Cd2HgSnS4 (Pmm2)

This crystal was derived from Cd2HgZnS4 (Pmm2; itself made from CdZnSe2 by substitution) by replacing Zn by Sn.

Our DFT code relaxed the cell in HSE06, with our DFT code's soft PAW datasets, plane waves to 420 eV, Gaussian smearing of 0.02 eV, and energies, forces and stresses corrected to twice the k-points along each axis by r2SCAN's change. A copy was also relaxed with r2SCAN (our DFT code).

Computing times, on virtual CPUs of a shared Intel Xeon server
Method | k-points | One run
HSE06 (our DFT code) | 4×2×3 | 2.4 min on 1 CPU
r2SCAN (our DFT code) | 6×3×4 | 1.9 min on 1 CPU
r2SCAN+SOC (our DFT code) | 6×3×4 | 2.3 min on 2 CPUs
r2SCAN0+SOC (our DFT code) | 4×2×3 | 5 min on 8 CPUs
One run is the wall time to compute the 8-atom cell from scratch, at fixed geometry with those k-points, plus any analysis of its bands, orbitals and charges, which differs between methods. Semilocal runs correct the energies, forces and stresses of HSE06 (our DFT code) and r2SCAN0+SOC (our DFT code) for a coarse k-mesh, and a single run's time leaves them out.

A machine-learned potential finds that this structure, once disturbed, distorts and gains at least 13 meV per atom. Spin-orbit coupling is left out of the properties listed below, though the crystal holds Hg. The formation energy's elemental references include the S8 molecule. The HSE06 k-mesh is coarse, which can put its gap about 0.05 eV off.

Property | Method and value
Band gap (eV) | HSE06 gives 1.49, r2SCAN gives 1.04
Formation energy (eV/atom) | HSE06 gives −0.454, r2SCAN gives −0.480
Volume per atom (Å³) | HSE06 gives 27.59, r2SCAN gives 27.50
Harmonic-mean hole mass (m_e) | r2SCAN gives 1.27

In HSE06 the gap is indirect. r2SCAN0 typically makes a semiconductor's gap 0.7 eV too wide. The hybrid r2SCAN0+SOC in our DFT code disagrees on the band gap, giving 2.28 eV. mBEEF in the program VASP has no result, as its relaxation didn't settle in 14 steps.

At 0 K, HSE06 finds no imaginary vibration at the zone centre, though PBEsol in our DFT code finds a vibration that is very soft or unstable.

data_Cd2HgSnS4
_symmetry_space_group_name_H-M 'Pmm2'
_symmetry_Int_Tables_number 25
_cell_length_a 4.206
_cell_length_b 8.685
_cell_length_c 6.043
_cell_angle_alpha 90
_cell_angle_beta 90
_cell_angle_gamma 90
loop_
_atom_site_label
_atom_site_fract_x
_atom_site_fract_y
_atom_site_fract_z
S1 0.5 0.2673 0.2354
S2 0 0 0.7948
S3 0 0.5 0.7415
Sn1 0.5 0 0.5021
Cd1 0 0.2646 0.9983
Hg1 0.5 0.5 0.4942